Tetragonal Mg2HfNbO6 from first principles

This crystal was built from Ba2HfTiO6 (P4mm; itself made from BaTiO3 by substitution) by replacing Ti by Zr, then replacing Zr by Nb, then replacing Ba by Mg.

We optimised the atoms and lattice with plane-wave PBEsol, keeping the symmetry. For comparison we relaxed it with the machine-learned potential SevenNet-0.

Computing times, on virtual CPUs of a shared Intel Xeon (Granite Rapids) server
Method | k-points | One run
PBEsol | 9×9×5 | 24 s on 1 CPU
r2SCAN | 9×9×5 | 38 s on 1 CPU
SevenNet-0 | n/a | under 1 s on 1 CPU
One run is the wall time to compute the 10-atom cell from scratch, at fixed geometry with those k-points, plus any analysis of its bands, orbitals and charges, which differs between methods.

A machine-learned potential finds that this structure, once disturbed, distorts and gains at least 427 meV per atom. The density of states is a broadened average over interpolated bands, and can be 20% or more from the value at the Fermi level itself.

{"space_group": "P4/mmm (No. 123)", "abc_angstrom": [4.01, 4.01, 8.002], "angles": [90, 90, 90], "sites": [["O", "2f", 0, 0.5, 0], ["O", "2g", 0, 0, 0.2554], ["O", "2e", 0, 0.5, 0.5], ["Nb", "1b", 0, 0, 0.5], ["Mg", "2h", 0.5, 0.5, 0.2345], ["Hf", "1a", 0, 0, 0]]}

Method | Formation energy (eV/atom) | Volume per atom (Å³) | Density of states at E_F (states/eV per atom) | Highest phonon at Γ (cm⁻¹)
PBEsol | −2.432 | 12.87 | 0.24 | 812
SevenNet-0 | −2.364 | 13.31 | n/a | 709

It has no band gap in PBEsol.

At 0 K, PBEsol finds it unstable, with imaginary vibration at the zone centre (down to 240i cm⁻¹).